Crystal record: Nb5V5Pd2 (Pmmm)

Nb5V5Pd2 was derived from Ta5Pd (P4/mmm) by replacing Ta by V, then making a 1 + 1 superlattice of V and Nb (110) planes.

Method
VASP relaxed the cell in r2SCAN, with PBE PAW potentials (V_sv, Nb_sv, Pd), a 500 eV cutoff, Gaussian smearing of 0.1 eV. A copy was also relaxed with PBEsol (GPAW) and the machine-learned potential PET-OMAD-S.

Computing times, on virtual CPUs of a shared Intel Xeon server
Method | k-points | One run
r2SCAN (VASP) | 7×7×4 | not given
PBEsol (GPAW) | 7×7×4 | 5.4 min on 8 CPUs
SCAN (VASP) | 7×7×4 | not given
OFR2 (VASP) | 7×7×4 | not given
PET-OMAD-S | n/a | under 1 s on 1 CPU
One run is the wall time to compute the 12-atom cell from scratch, at fixed geometry with those k-points, plus any analysis of its bands, orbitals and charges, which differs between methods.

Optical values are for the mean permittivity over polarisations, from direct transitions, broadened by 0.1 eV or more, and lack excitons, local fields and phonons. They have a k-mesh of their own (10×10×6), which can leave them a few per cent off. Free electrons have Gaussian fillings of 0.2 eV here, and an assumed damping of 0.1 eV. In tests on known metals, the reflectance of orange or red light was typically 5 points off, but up to 30 in coloured ones such as copper and gold. In tests on known crystals, the index and extinction at 193 nm were typically 0.1 off, and at times 0.6. The density of states is a broadened average over interpolated bands, and can be 20% or more from the value at the Fermi level itself.

Structure
data_Nb5V5Pd2
_symmetry_space_group_name_H-M 'Pmmm'
_symmetry_Int_Tables_number 47
_cell_length_a 4.428
_cell_length_b 4.513
_cell_length_c 9.404
_cell_angle_alpha 90
_cell_angle_beta 90
_cell_angle_gamma 90
loop_
_atom_site_label
_atom_site_fract_x
_atom_site_fract_y
_atom_site_fract_z
Pd1 0 0.5 0.5
Pd2 0.5 0 0.5
Nb1 0 0 0
V1 0.5 0.5 0
Nb2 0 0 0.3292
V2 0.5 0.5 0.3199
Nb3 0 0.5 0.17
V3 0.5 0 0.1673

Stability
At 0 K, PET-OMAD-S finds a vibration that is very soft or unstable.

Properties
Formation energy (eV/atom): r2SCAN gives −0.015, PBEsol gives −0.020, PET-OMAD-S gives −0.021
Volume per atom (Å³): r2SCAN gives 15.66, PBEsol gives 15.30, PET-OMAD-S gives 15.31
Reflectance at 589 nm (%): r2SCAN gives 63.5, PBEsol gives 62.1
Refractive index at 589 nm: r2SCAN gives 2.92, PBEsol gives 2.81
Extinction coefficient at 193 nm: r2SCAN gives 2.61, PBEsol gives 2.42
Bulk modulus (GPa): PET-OMAD-S gives 169
Density of states within 0.4 eV of E_F (states/eV per atom): r2SCAN gives 1.12, PBEsol gives 1.17

It has no band gap in r2SCAN, and the states at the Fermi level are mainly V d and Nb d.